Relaxed structures: BiGaO3

In BiGaO3, one O atom in 24 was replaced by N or S. All runs used one cell of 40 atoms, in which the atoms and the lattice relaxed.

BiGaO3 (R-3), relaxed in vdW-DF2 (VASP) (doubtful: it relaxed to a cell whose proportions differ from the given one's by over 8%):
{"group": "R-3", "cell": {"a": 5.345, "c": 19.385}, "sites": [["Bi", "6c", 0, 0, 0.108], ["Ga", "6c", 0, 0, 0.3344], ["O", "18f", 0.0017, 0.3628, 0.9421]]}

BiGaO3 (R-3), relaxed in r2SCAN+D4 (our DFT code):
{"group": "R-3", "cell": {"a": 5.129, "c": 19.278}, "sites": [["Bi", "6c", 0, 0, 0.1069], ["Ga", "6c", 0, 0, 0.3338], ["O", "18f", 0.0007, 0.6404, 0.9436]]}

BiGaO3 (R-3), relaxed in LDA (CP2K) (doubtful: it relaxed to a cell whose proportions differ from the given one's by over 8%):
{"group": "R-3", "cell": {"a": 5.17, "c": 18.221}, "sites": [["Bi", "6c", 0, 0, 0.1118], ["Ga", "6c", 0, 0, 0.3345], ["O", "18f", 0.0021, 0.3662, 0.9404]]}

N substituting for O in BiGaO3 (R-3), 1 in 24, spin-polarized, relaxed in r2SCAN (our DFT code):
40
Lattice="0.0066 -5.9286 -6.8115 -5.1371 2.9694 -6.8112 5.1514 2.97 -6.8231" pbc="T T T"
Bi -0.067 0.013 -18.337
O 0.937 -1.359 -14.72
O -1.63 -0.108 -14.707
O 0.737 1.488 -14.726
Ga -2.541 -1.461 -13.626
Ga 2.586 -1.471 -13.647
Ga 0.018 0.007 -13.624
Ga 0.02 2.971 -13.626
N -3.368 -2.957 -12.61
O 1.677 3.045 -12.561
O 1.881 -2.956 -12.549
O -0.897 -1.368 -12.523
O 4.214 -1.342 -12.538
O -3.468 -0.066 -12.547
O 1.661 -0.117 -12.547
O -0.707 1.491 -12.543
O -0.927 4.324 -12.535
Bi 0.052 -2.959 -11.561
Bi -2.549 1.513 -11.56
Bi 2.593 1.47 -11.568
Bi -2.567 -1.48 -8.87
Bi 2.579 -1.481 -8.873
Bi 0.019 2.968 -8.894
O 0.92 -4.34 -7.89
O -1.637 -3.074 -7.9
O 0.729 -1.482 -7.908
O -1.638 0.121 -7.903
O 3.506 0.116 -7.904
O -4.221 1.38 -7.889
O 0.934 1.37 -7.905
O -1.818 2.968 -7.927
O 3.308 2.967 -7.911
Ga 0.012 -2.96 -6.8
Ga 0.012 0.003 -6.818
Ga -2.548 1.472 -6.809
Ga 2.58 1.482 -6.824
O -0.717 -1.475 -5.729
O 1.651 0.127 -5.73
O -0.903 1.377 -5.713
Bi -0.005 -0.002 -2.068

N substituting for O in BiGaO3 (R-3), 1 in 24, spin-polarized, relaxed in PBEsol (our DFT code) (doubtful: it relaxed to a cell whose proportions differ from the given one's by over 8%):
40
Lattice="0.004 -5.9723 -6.3145 -5.1785 2.9928 -6.3174 5.1903 2.9949 -6.3259" pbc="T T T"
Bi -0.057 0.02 -16.886
O 0.947 -1.348 -13.73
O -1.639 -0.117 -13.704
O 0.722 1.499 -13.735
Ga 2.603 -1.478 -12.661
Ga -2.563 -1.472 -12.632
Ga 0.015 0.009 -12.617
Ga 0.015 2.996 -12.64
N -3.391 -2.974 -11.641
O 1.905 -2.972 -11.554
O 1.676 3.083 -11.566
O -0.915 -1.365 -11.519
O 4.23 -1.331 -11.542
O -3.506 -0.079 -11.547
O 1.666 -0.129 -11.549
O -0.7 1.509 -11.541
O -0.942 4.341 -11.539
Bi 0.047 -2.984 -10.584
Bi -2.574 1.528 -10.584
Bi 2.61 1.485 -10.593
Bi -2.594 -1.492 -8.357
Bi 2.602 -1.494 -8.354
Bi 0.023 2.996 -8.381
O 0.928 -4.358 -7.394
O -1.64 -3.107 -7.412
O 0.719 -1.497 -7.417
O -1.652 0.137 -7.416
O 3.536 0.132 -7.41
O -4.247 1.382 -7.4
O 0.952 1.37 -7.416
O -1.844 2.989 -7.44
O 3.318 2.988 -7.417
Ga 0.01 -2.979 -6.294
Ga 0.011 0.004 -6.335
Ga -2.569 1.486 -6.303
Ga 2.597 1.495 -6.317
O -0.712 -1.478 -5.232
O 1.649 0.14 -5.23
O -0.914 1.37 -5.217
Bi -0.006 0 -2.052

N substituting for O in BiGaO3 (R-3), 1 in 24, spin-polarized, relaxed in vdW-DF2 (VASP) (doubtful: it relaxed to a cell whose proportions differ from the given one's by over 8%):
40
Lattice="0.0061 -6.1771 -6.4855 -5.3532 3.092 -6.484 5.3668 3.0927 -6.4944" pbc="T T T"
Bi -0.055 0.014 -17.334
O 0.978 -1.398 -14.097
O -1.691 -0.122 -14.072
O 0.749 1.542 -14.1
Ga -2.651 -1.529 -12.989
Ga 2.693 -1.535 -13.008
Ga 0.017 3.092 -12.983
Ga 0.017 0.003 -12.945
N -3.488 -3.079 -11.952
O 1.971 -3.076 -11.862
O 4.38 -1.392 -11.858
O -3.624 -0.094 -11.855
O 1.728 -0.139 -11.856
O 1.731 3.185 -11.87
O -0.949 -1.421 -11.829
O -0.723 1.557 -11.847
O -0.964 4.491 -11.847
Bi 0.051 -3.087 -10.874
Bi 2.698 1.533 -10.883
Bi -2.662 1.565 -10.871
Bi -2.68 -1.54 -8.57
Bi 2.687 -1.543 -8.567
Bi 0.029 3.09 -8.597
O 0.959 -4.503 -7.606
O -1.696 -3.211 -7.612
O 0.744 -1.549 -7.612
O -1.707 0.14 -7.607
O 3.653 0.135 -7.606
O -4.389 1.426 -7.601
O 0.987 1.412 -7.608
O -1.901 3.085 -7.649
O 3.427 3.085 -7.62
Ga 0.011 -3.084 -6.46
Ga 0.013 0.002 -6.502
Ga -2.655 1.533 -6.469
Ga 2.687 1.543 -6.476
O -0.735 -1.532 -5.368
O 1.709 0.138 -5.363
O -0.944 1.416 -5.35
Bi -0.01 -0.001 -2.102

N substituting for O in BiGaO3 (R-3), 1 in 24, spin-polarized, relaxed in r2SCAN+D4 (our DFT code):
40
Lattice="0.0077 -5.9311 -6.4348 -5.1355 2.9676 -6.4309 5.1527 2.9685 -6.4442" pbc="T T T"
Bi -0.062 0.008 -17.208
O 0.94 -1.357 -13.963
O 0.734 1.483 -13.968
O -1.626 -0.112 -13.941
Ga -2.539 -1.465 -12.871
Ga 2.589 -1.475 -12.896
Ga 0.021 0.003 -12.859
Ga 0.023 2.967 -12.873
N -3.36 -2.961 -11.852
O 1.887 -2.959 -11.795
O -0.897 -1.37 -11.765
O 4.213 -1.342 -11.786
O -3.467 -0.074 -11.788
O 1.663 -0.125 -11.792
O -0.699 1.489 -11.784
O 1.677 3.043 -11.806
O -0.923 4.316 -11.778
Bi 0.054 -2.966 -10.809
Bi -2.546 1.508 -10.805
Bi 2.596 1.465 -10.815
Bi -2.568 -1.482 -8.488
Bi 2.581 -1.482 -8.488
Bi 0.022 2.967 -8.509
O 0.924 -4.337 -7.512
O -1.632 -3.079 -7.525
O 0.725 -1.485 -7.529
O -1.637 0.123 -7.527
O 3.508 0.119 -7.524
O -4.215 1.376 -7.51
O 0.939 1.364 -7.525
O -1.82 2.966 -7.546
O 3.304 2.965 -7.532
Ga 0.013 -2.962 -6.418
Ga 0.013 0.001 -6.445
Ga -2.547 1.47 -6.425
Ga 2.581 1.481 -6.439
O -0.713 -1.475 -5.353
O 1.648 0.127 -5.351
O -0.903 1.369 -5.337
Bi -0.004 0 -2.063

N substituting for O in BiGaO3 (R-3), 1 in 24, spin-polarized, relaxed in HSE06 (our DFT code) (doubtful: it relaxed to a cell whose proportions differ from the given one's by over 8%):
40
Lattice="0.0044 -5.9397 -7.5996 -5.127 2.9352 -7.5662 5.1362 2.9353 -7.5759" pbc="T T T"
Bi -0.081 -0.075 -20.635
O 0.925 -1.417 -16.256
O -1.637 -0.147 -16.242
O 0.744 1.436 -16.249
Ga -2.539 -1.508 -15.161
Ga 2.575 -1.521 -15.181
Ga 0.014 -0.046 -15.159
Ga 0.015 2.911 -15.143
N -3.375 -3.008 -14.145
O 1.859 -3.008 -14.094
O -0.893 -1.432 -14.061
O 4.204 -1.409 -14.073
O 1.657 -0.163 -14.079
O -3.459 -0.113 -14.079
O -0.724 1.429 -14.071
O 1.673 2.972 -14.075
O -0.927 4.268 -14.05
Bi 0.048 -3.012 -13.108
Bi -2.548 1.449 -13.091
Bi 2.583 1.404 -13.096
Bi -2.562 -1.495 -9.638
Bi 2.571 -1.496 -9.643
Bi 0.013 2.942 -9.643
O 0.911 -4.362 -8.67
O -1.642 -3.078 -8.676
O 0.74 -1.499 -8.678
O -1.641 0.086 -8.664
O 3.489 0.081 -8.67
O 0.921 1.355 -8.666
O -1.805 2.939 -8.676
O 3.31 2.938 -8.665
O -4.22 1.364 -8.647
Ga 0.01 -2.979 -7.58
Ga 0.01 -0.024 -7.58
Ga -2.544 1.439 -7.57
Ga 2.57 1.452 -7.59
O -0.729 -1.504 -6.501
O 1.652 0.086 -6.498
O -0.897 1.355 -6.472
Bi -0.002 0.006 -2.062

S substituting for O in BiGaO3 (R-3), 1 in 24, relaxed in r2SCAN (our DFT code) (doubtful):
40
Lattice="0.0785 -6.0488 -7.083 -5.0716 2.8925 -6.8826 5.2314 2.8945 -7.0183" pbc="T T T"
Bi -0.306 -0.301 -18.703
O 1.064 -1.557 -15.163
O 0.871 1.331 -15.16
O -1.498 -0.281 -15.1
Ga 2.73 -1.65 -14.118
Ga 0.185 -0.154 -14.06
Ga 0.174 2.797 -13.976
Ga -2.382 -1.594 -13.933
O 2.058 -3.168 -12.993
O 4.329 -1.51 -12.976
O 1.823 -0.303 -13.003
O 1.865 2.79 -12.965
O -0.688 -1.533 -12.945
O -3.288 -0.199 -12.903
O -0.54 1.304 -12.937
O -0.814 4.104 -12.837
S -3.061 -3.21 -12.111
Bi 0.201 -3.174 -11.995
Bi 2.785 1.228 -11.973
Bi -2.352 1.356 -11.908
Bi -2.49 -1.552 -9.107
Bi 2.637 -1.542 -9.137
Bi -0.02 2.912 -8.996
O -1.561 -3.172 -8.156
O 0.791 -1.575 -8.17
O 3.588 0.054 -8.185
O -1.55 0.069 -8.106
O 1.007 1.316 -8.138
O 3.398 2.91 -8.093
O 1.004 -4.468 -8.045
O -4.143 1.343 -7.914
O -1.825 2.913 -7.894
Ga 0.1 -0.1 -7.057
Ga 2.655 1.397 -7.069
Ga 0.082 -3.063 -7.033
Ga -2.45 1.324 -6.916
O -0.623 -1.588 -5.963
O 1.746 0.015 -6.004
O -0.753 1.259 -5.914
Bi 0.017 0.037 -2.021

S substituting for O in BiGaO3 (R-3), 1 in 24, relaxed in PBEsol (our DFT code):
40
Lattice="0.0634 -6.0899 -6.6475 -5.1154 2.9182 -6.4759 5.2409 2.9177 -6.5784" pbc="T T T"
Bi -0.352 -0.289 -17.451
O 1.035 -1.564 -14.289
O 0.823 1.329 -14.317
O -1.537 -0.284 -14.235
Ga 2.711 -1.654 -13.252
Ga 0.147 -0.151 -13.189
Ga -2.434 -1.602 -13.082
Ga 0.142 2.82 -13.144
O 2.059 -3.18 -12.102
O -0.744 -1.521 -12.066
O 4.309 -1.496 -12.104
O 1.789 -0.31 -12.132
O -0.567 1.328 -12.079
O 1.829 2.832 -12.117
O -3.354 -0.209 -12.033
O -0.848 4.129 -12
S -3.11 -3.235 -11.329
Bi 0.16 -3.186 -11.147
Bi 2.751 1.254 -11.128
Bi -2.406 1.379 -11.071
Bi -2.515 -1.565 -8.676
Bi 2.634 -1.554 -8.673
Bi -0.02 2.922 -8.555
O 3.595 0.066 -7.752
O -1.576 -3.201 -7.732
O 0.767 -1.588 -7.73
O -1.55 0.094 -7.697
O 1.017 1.314 -7.708
O 3.388 2.93 -7.658
O 1 -4.481 -7.618
O -4.166 1.332 -7.543
O -1.854 2.94 -7.484
Ga 0.064 -3.079 -6.594
Ga 0.084 -0.095 -6.626
Ga 2.655 1.411 -6.623
Ga -2.474 1.334 -6.522
O 1.727 0.033 -5.559
O -0.637 -1.589 -5.527
O -0.783 1.266 -5.483
Bi 0.021 0.037 -2.009

S substituting for O in BiGaO3 (R-3), 1 in 24, relaxed in vdW-DF2 (VASP) (doubtful: it relaxed to a cell whose proportions differ from the given one's by over 8%):
40
Lattice="0.0606 -6.2804 -6.7884 -5.2984 3.0331 -6.6372 5.4189 3.0331 -6.7348" pbc="T T T"
Bi -0.355 -0.246 -17.859
O 1.062 -1.579 -14.626
O -1.598 -0.253 -14.571
O 0.843 1.404 -14.642
Ga 2.797 -1.676 -13.569
Ga 0.142 -0.122 -13.479
Ga 0.135 2.95 -13.453
Ga -2.525 -1.62 -13.41
O 2.112 -3.252 -12.396
O 4.447 -1.526 -12.388
O 1.844 -0.287 -12.403
O 1.878 2.97 -12.393
O -0.782 -1.544 -12.347
O -3.481 -0.191 -12.31
O -0.603 1.412 -12.349
O -0.892 4.313 -12.293
S -3.236 -3.308 -11.59
Bi 0.173 -3.256 -11.406
Bi 2.826 1.342 -11.379
Bi -2.512 1.456 -11.329
Bi -2.612 -1.607 -8.866
Bi 2.706 -1.59 -8.861
Bi -0.003 3.032 -8.766
O -1.635 -3.291 -7.904
O 0.786 -1.627 -7.893
O -1.609 0.102 -7.868
O 3.713 0.08 -7.934
O 1.05 1.366 -7.896
O 3.501 3.042 -7.866
O 1.031 -4.612 -7.803
O -4.315 1.387 -7.731
O -1.916 3.049 -7.686
Ga 0.08 -0.084 -6.766
Ga 2.744 1.475 -6.785
Ga 0.059 -3.172 -6.727
Ga -2.564 1.392 -6.684
O 1.783 0.053 -5.677
O -0.668 -1.628 -5.63
O -0.814 1.33 -5.606
Bi 0.028 0.03 -2.064

S substituting for O in BiGaO3 (R-3), 1 in 24, relaxed in r2SCAN+D4 (our DFT code):
40
Lattice="0.0624 -6.058 -6.7021 -5.0833 2.891 -6.5191 5.2073 2.8906 -6.6221" pbc="T T T"
Bi -0.361 -0.316 -17.583
O 1.023 -1.571 -14.389
O 0.826 1.31 -14.408
O -1.535 -0.284 -14.324
Ga 2.692 -1.657 -13.357
Ga 0.146 -0.164 -13.287
Ga -2.417 -1.607 -13.183
Ga 0.14 2.786 -13.232
O 2.029 -3.177 -12.224
O -0.734 -1.537 -12.174
O 4.285 -1.517 -12.21
O 1.783 -0.315 -12.237
O -0.572 1.3 -12.175
O 1.823 2.783 -12.219
O -3.328 -0.221 -12.136
O -0.842 4.097 -12.098
S -3.099 -3.247 -11.406
Bi 0.166 -3.179 -11.234
Bi 2.728 1.229 -11.205
Bi -2.391 1.347 -11.153
Bi -2.496 -1.55 -8.731
Bi 2.608 -1.547 -8.73
Bi -0.016 2.895 -8.613
O -1.572 -3.176 -7.779
O 0.767 -1.583 -7.765
O 3.569 0.05 -7.794
O 0.989 -4.471 -7.664
O -1.543 0.079 -7.726
O 1.005 1.3 -7.75
O 3.375 2.906 -7.709
O -4.146 1.328 -7.573
O -1.832 2.914 -7.526
Ga 0.083 -0.103 -6.661
Ga 2.639 1.394 -6.677
Ga 0.061 -3.069 -6.641
Ga -2.459 1.32 -6.561
O -0.642 -1.591 -5.568
O 1.725 0.015 -5.61
O -0.77 1.261 -5.531
Bi 0.025 0.037 -2.026

S substituting for O in BiGaO3 (R-3), 1 in 24, relaxed in HSE06 (our DFT code) (doubtful: it relaxed to a cell whose proportions differ from the given one's by over 8%):
40
Lattice="0.0753 -6.0193 -7.7065 -5.0678 2.8952 -7.5051 5.2197 2.8966 -7.6476" pbc="T T T"
Bi -0.297 -0.265 -20.574
O 1.055 -1.534 -16.417
O -1.502 -0.249 -16.359
O 0.88 1.359 -16.395
Ga 2.717 -1.627 -15.358
Ga 0.179 -0.13 -15.313
Ga -2.382 -1.566 -15.183
Ga 0.164 2.817 -15.21
O 1.819 -0.27 -14.253
O 2.025 -3.139 -14.247
O -0.684 -1.52 -14.208
O 4.32 -1.497 -14.224
O -3.283 -0.163 -14.165
O -0.559 1.321 -14.186
O 1.861 2.804 -14.203
O -0.821 4.131 -14.078
S -3.056 -3.154 -13.333
Bi 0.183 -3.152 -13.255
Bi 2.782 1.244 -13.235
Bi -2.357 1.373 -13.163
Bi 2.641 -1.525 -9.769
Bi -2.497 -1.547 -9.721
Bi -0.031 2.926 -9.62
O -1.569 -3.146 -8.774
O 0.804 -1.559 -8.81
O 3.575 0.056 -8.807
O 0.986 1.336 -8.767
O 0.995 -4.456 -8.665
O -1.571 0.054 -8.741
O 3.397 2.912 -8.716
O -4.148 1.363 -8.52
O -1.819 2.912 -8.521
Ga 0.082 -3.046 -7.663
Ga 0.099 -0.093 -7.696
Ga 2.642 1.405 -7.696
Ga -2.453 1.331 -7.537
O -0.634 -1.575 -6.602
O 1.744 0.014 -6.636
O -0.757 1.267 -6.554
Bi 0.013 0.036 -2.009

S substituting for O in BiGaO3 (R-3), 1 in 24, relaxed in LDA (CP2K) (doubtful: it relaxed to a cell whose proportions differ from the given one's by over 8%):
40
Lattice="0.0608 -6.0884 -6.4101 -5.115 2.9167 -6.2464 5.2315 2.9139 -6.3387" pbc="T T T"
Bi -0.354 -0.29 -16.775
O 1.022 -1.556 -13.81
O 0.792 1.314 -13.845
O -1.544 -0.295 -13.73
Ga 2.703 -1.652 -12.801
Ga 0.135 -0.159 -12.704
Ga 0.135 2.809 -12.687
Ga -2.448 -1.61 -12.61
O 2.072 -3.177 -11.657
O 4.288 -1.485 -11.652
O 1.773 -0.331 -11.67
O 1.808 2.837 -11.656
O -0.765 -1.517 -11.586
O -3.372 -0.229 -11.556
O -0.557 1.326 -11.61
O -0.855 4.114 -11.558
S -3.117 -3.249 -10.906
Bi 0.18 -3.18 -10.68
Bi 2.728 1.252 -10.66
Bi -2.413 1.379 -10.611
Bi 2.615 -1.563 -8.406
Bi -2.517 -1.549 -8.434
Bi -0.017 2.906 -8.31
O -1.57 -3.197 -7.495
O 0.745 -1.586 -7.463
O 3.593 0.069 -7.508
O 1.025 1.291 -7.464
O 1.001 -4.46 -7.382
O -1.534 0.113 -7.438
O 3.368 2.926 -7.437
O -4.153 1.309 -7.32
O -1.869 2.937 -7.245
Ga 0.08 -0.091 -6.371
Ga 2.655 1.41 -6.391
Ga 0.057 -3.074 -6.346
Ga -2.475 1.332 -6.288
O -0.626 -1.582 -5.275
O 1.716 0.053 -5.317
O -0.791 1.265 -5.24
Bi 0.032 0.034 -2.01
